Crystal record: Ba2Sc2CuAgSe6 (Pm)

This crystal was built from BaScCuSe3 (P21/m) by replacing 50% of the Cu by Ag in an ordered pattern.

Method
Structure relaxed by HSE06 in the program VASP. Also run on that structure: AM05+U (VASP; U = 5.2 eV on Cu d). Relaxed separately: r2SCAN (VASP).

Computing times, on virtual CPUs of a shared Intel Xeon server
Method | k-points | One run
HSE06 (VASP) | 2×4×2 | 15 min on 16 CPUs
r2SCAN (VASP) | 3×6×3 | 3.4 min on 8 CPUs
AM05+U (VASP) | 3×6×3 | 7.1 min on 1 CPU
LAK (VASP) | 3×6×3 | 10 min on 4 CPUs
SCAN+rVV10 (VASP) | 3×6×3 | 6.5 min on 4 CPUs
HSEsol (VASP) | 2×3×2 | 5.3 min on 12 CPUs
One run is the wall time to compute the 12-atom cell from scratch, at fixed geometry with those k-points, plus any analysis of its bands, orbitals and charges, which differs between methods. Semilocal runs correct the energies, forces and stresses of HSE06 (VASP) for a coarse k-mesh, and a single run's time leaves them out.

The HSE06 k-mesh is coarse, which can put its gap about 0.05 eV off.

Properties
Band gap (eV): HSE06 gives 1.41, r2SCAN gives 0.77, AM05+U gives 0.62
Formation energy (eV/atom): HSE06 gives −1.685, r2SCAN gives −1.695
Volume per atom (Å³): HSE06 gives 25.61, r2SCAN gives 25.71
Harmonic-mean electron mass (m_e): r2SCAN gives 0.535
Harmonic-mean hole mass (m_e): r2SCAN gives 0.61

In HSE06 the gap is indirect; the conduction edge is mainly Sc d.

Stability
At 0 K, the machine-learned potential PET-OMat-S+D3(BJ) finds it unstable, with imaginary vibration in a supercell of 24 atoms (down to 39i cm⁻¹). Its HSE06 energy of mixing from BaScCuSe3 and BaScAgSe3 in the P21/m structure is +7 meV/atom.

Structure
The crystal is monoclinic (Pm). Its primitive cell in POSCAR format:
Ba2Sc2CuAgSe6
1.0
8.437 0 0.0654
0 4.0944 0
-2.796 0 8.873
Sc Ag Cu Se Ba
2 1 1 6 2
Direct
0.6772 0.75 0.1542
0.3251 0.25 0.8434
0.079 0.75 0.5842
0.8931 0.25 0.4012
0.1162 0.75 0.8766
0.8902 0.25 0.1388
0.5475 0.75 0.8516
0.4572 0.25 0.148
0.7515 0.75 0.4578
0.2569 0.25 0.5398
0.213 0.75 0.2547
0.7932 0.25 0.7498